Relaxed structures: Pt3Au2Cu4

Films of Pt3Au2Cu4 with (100) faces were cut to different thicknesses. Each has the bulk's composition, and bare surfaces. Indices refer to the conventional cell of the ordered crystal (C2/m). The in-plane lattice was held at the bulk's, and all atoms relaxed.

The (100) surface of Pt3Au2Cu4 (C2/m), 4.0 Å film, relaxed in r2SCAN:
9
Lattice="3.9277 0 0 0 8.0811 0 0 0 15.7045" pbc="T T F"
Au 0 5.631 6.463
Pt 0 2.843 6.607
Cu 0 0.268 6.688
Cu 1.964 4.32 7.806
Cu 1.964 1.678 7.898
Pt 1.964 7.04 7.852
Cu 0 5.731 9.017
Pt 0 3.155 9.097
Au 0 0.368 9.242

The (100) surface of Pt3Au2Cu4 (C2/m), 4.0 Å film, relaxed in PBEsol:
9
Lattice="3.8974 0 0 0 8.0384 0 0 0 15.7045" pbc="T T F"
Au 0 5.598 6.479
Pt 0 2.841 6.606
Cu 0 0.273 6.683
Cu 1.949 4.296 7.814
Cu 1.949 1.671 7.891
Pt 1.949 7.003 7.852
Cu 0 5.694 9.021
Pt 0 3.126 9.098
Au 0 0.369 9.225

The (100) surface of Pt3Au2Cu4 (C2/m), 12.0 Å film, relaxed in r2SCAN:
27
Lattice="3.9277 0 0 0 8.0811 0 0 0 23.7013" pbc="T T F"
Pt 0 2.811 6.562
Au 0 5.589 6.553
Cu 0 0.244 6.667
Cu 1.964 4.233 7.687
Cu 1.964 1.631 7.776
Pt 1.964 7.035 7.811
Pt 0 3.154 9.12
Cu 0 5.799 9.176
Au 0 0.334 9.254
Pt 1.964 1.787 10.537
Au 1.964 4.595 10.466
Cu 1.964 7.222 10.543
Cu 0 3.267 11.767
Cu 0 0.649 11.935
Pt 0 5.999 11.851
Pt 1.964 2.13 13.164
Cu 1.964 4.775 13.159
Au 1.964 7.402 13.236
Au 0 3.582 14.448
Cu 0 6.198 14.525
Pt 0 0.762 14.581
Cu 1.964 2.285 15.925
Pt 1.964 4.962 15.89
Cu 1.964 7.764 16.014
Cu 0 3.672 17.035
Pt 0 1.105 17.139
Au 0 6.408 17.148

The (100) surface of Pt3Au2Cu4 (C2/m), 12.0 Å film, relaxed in PBEsol:
27
Lattice="3.8974 0 0 0 8.0384 0 0 0 23.7013" pbc="T T F"
Pt 0 2.832 6.591
Au 0 5.582 6.582
Cu 0 0.269 6.686
Cu 1.949 4.24 7.723
Cu 1.949 1.64 7.797
Pt 1.949 7.015 7.833
Pt 0 3.143 9.141
Cu 0 5.781 9.191
Au 0 0.349 9.262
Pt 1.949 1.792 10.541
Au 1.949 4.577 10.474
Cu 1.949 7.193 10.548
Cu 0 3.255 11.776
Cu 0 0.641 11.925
Pt 0 5.967 11.851
Pt 1.949 2.104 13.16
Cu 1.949 4.741 13.153
Au 1.949 7.357 13.228
Au 0 3.547 14.439
Cu 0 6.153 14.51
Pt 0 0.752 14.56
Cu 1.949 2.255 15.904
Pt 1.949 4.919 15.868
Cu 1.949 7.694 15.978
Cu 0 3.627 17.016
Pt 0 1.064 17.111
Au 0 6.352 17.119

The (100) surface of Pt3Au2Cu4 (C2/m), 16.0 Å film, relaxed in r2SCAN:
36
Lattice="3.9277 0 0 0 8.0811 0 0 0 27.6997" pbc="T T F"
Au 0 5.605 6.527
Cu 0 0.261 6.649
Pt 0 2.835 6.556
Cu 1.964 4.251 7.681
Cu 1.964 1.641 7.757
Pt 1.964 7.042 7.789
Pt 0 3.146 9.115
Au 0 0.328 9.235
Cu 0 5.792 9.153
Pt 1.964 1.786 10.522
Au 1.964 4.592 10.461
Cu 1.964 7.218 10.526
Cu 0 3.261 11.769
Pt 0 5.99 11.837
Cu 0 0.637 11.901
Pt 1.964 2.127 13.148
Cu 1.964 4.761 13.159
Au 1.964 7.388 13.215
Au 0 3.568 14.485
Cu 0 6.195 14.54
Pt 0 0.748 14.552
Cu 1.964 2.238 15.799
Pt 1.964 4.966 15.863
Cu 1.964 7.695 15.93
Pt 0 1.089 17.178
Cu 0 3.738 17.174
Au 0 6.364 17.239
Au 1.964 2.547 18.465
Cu 1.964 5.164 18.547
Pt 1.964 7.81 18.585
Cu 0 1.234 19.942
Pt 0 3.914 19.911
Cu 0 6.706 20.018
Pt 1.964 0.04 21.144
Cu 1.964 2.614 21.05
Au 1.964 5.351 21.173

The (100) surface of Pt3Au2Cu4 (C2/m), 16.0 Å film, relaxed in PBEsol:
36
Lattice="3.8974 0 0 0 8.0384 0 0 0 27.6997" pbc="T T F"
Pt 0 2.865 6.595
Au 0 5.609 6.567
Cu 0 0.297 6.679
Cu 1.949 4.27 7.728
Cu 1.949 1.663 7.792
Pt 1.949 7.033 7.823
Pt 0 3.15 9.147
Cu 0 5.788 9.181
Au 0 0.357 9.254
Pt 1.949 1.802 10.538
Au 1.949 4.585 10.48
Cu 1.949 7.201 10.541
Cu 0 3.261 11.79
Pt 0 5.971 11.849
Cu 0 0.641 11.904
Pt 1.949 2.111 13.154
Cu 1.949 4.738 13.164
Au 1.949 7.356 13.217
Pt 0 0.749 14.546
Au 0 3.543 14.483
Cu 0 6.16 14.536
Cu 1.949 2.219 15.795
Pt 1.949 4.928 15.851
Cu 1.949 7.637 15.91
Pt 0 1.058 17.162
Cu 0 3.697 17.159
Au 0 6.313 17.22
Au 1.949 2.503 18.446
Cu 1.949 5.11 18.519
Pt 1.949 7.749 18.552
Cu 0 1.197 19.908
Pt 0 3.866 19.876
Cu 0 6.628 19.972
Cu 1.949 2.563 21.021
Au 1.949 5.289 21.133
Pt 1.949 8.033 21.105
